Relaxed structures: Ti2Br5Cl

In Ti2Br5Cl, every Cl atom was replaced by F or I. Each began in the structure of Ti2Br5Cl, and the atoms and the lattice relaxed within its symmetry.

Ti2Br5Cl (Amm2), relaxed in HSE06+D3 (VASP):
{"group": "Amm2", "cell": {"a": 5.921, "b": 11.854, "c": 6.67}, "sites": [["Br", "2a", 0, 0, 0.3007], ["Br", "4d", 0, 0.1466, 0.8425], ["Br", "4e", 0.5, 0.1551, 0.1566], ["Cl", "2b", 0.5, 0, 0.7067], ["Ti", "4c", 0.2741, 0, 0.9988]]}

Ti2Br5Cl (Amm2), relaxed in LDA (CP2K):
{"group": "Amm2", "cell": {"a": 5.779, "b": 11.077, "c": 6.288}, "sites": [["Br", "2a", 0, 0, 0.3219], ["Br", "4d", 0, 0.1572, 0.831], ["Br", "4e", 0.5, 0.1649, 0.163], ["Cl", "2b", 0.5, 0, 0.694], ["Ti", "4c", 0.2648, 0, 0.9996]]}

Ti2Br5F (Amm2), relaxed in rVV10 (our DFT code):
{"group": "Amm2", "cell": {"a": 5.785, "b": 11.476, "c": 6.52}, "sites": [["Br", "2a", 0, 0, 0.3154], ["Br", "4d", 0, 0.1545, 0.8069], ["Br", "4e", 0.5, 0.1636, 0.1532], ["F", "2b", 0.5, 0, 0.7787], ["Ti", "4c", 0.246, 0, 0.9943]]}

Ti2Br5F (Amm2), relaxed in r2SCAN+D3(BJ) (our DFT code):
{"group": "Amm2", "cell": {"a": 5.725, "b": 11.557, "c": 6.578}, "sites": [["Br", "2a", 0, 0, 0.3091], ["Br", "4d", 0, 0.1529, 0.8101], ["Br", "4e", 0.5, 0.1584, 0.1511], ["F", "2b", 0.5, 0, 0.7864], ["Ti", "4c", 0.2394, 0, 0.9926]]}

Ti2Br5F (Amm2), relaxed in LDA (CP2K) (doubtful: this method may have relaxed the cell to another structure than the given one):
{"group": "Amm2", "cell": {"a": 5.632, "b": 11.022, "c": 6.415}, "sites": [["Br", "2a", 0, 0, 0.6866], ["Br", "4d", 0, 0.1528, 0.1862], ["Br", "4e", 0.5, 0.1721, 0.8544], ["F", "2b", 0.5, 0, 0.2273], ["Ti", "4c", 0.2651, 0, 0.001]]}

Ti2Br5I (Amm2), relaxed in rVV10 (our DFT code):
{"group": "Amm2", "cell": {"a": 6.073, "b": 11.38, "c": 6.836}, "sites": [["Br", "2a", 0, 0, 0.6815], ["Br", "4d", 0, 0.1656, 0.1457], ["Br", "4e", 0.5, 0.1564, 0.8469], ["I", "2b", 0.5, 0, 0.3353], ["Ti", "4c", 0.2312, 0, 0.9974]]}

Ti2Br5I (Amm2), relaxed in LDA (CP2K):
{"group": "Amm2", "cell": {"a": 5.887, "b": 11.067, "c": 6.667}, "sites": [["Br", "2a", 0, 0, 0.6831], ["Br", "4d", 0, 0.1663, 0.1446], ["Br", "4e", 0.5, 0.1571, 0.8447], ["I", "2b", 0.5, 0, 0.3381], ["Ti", "4c", 0.2353, 0, 0.9986]]}
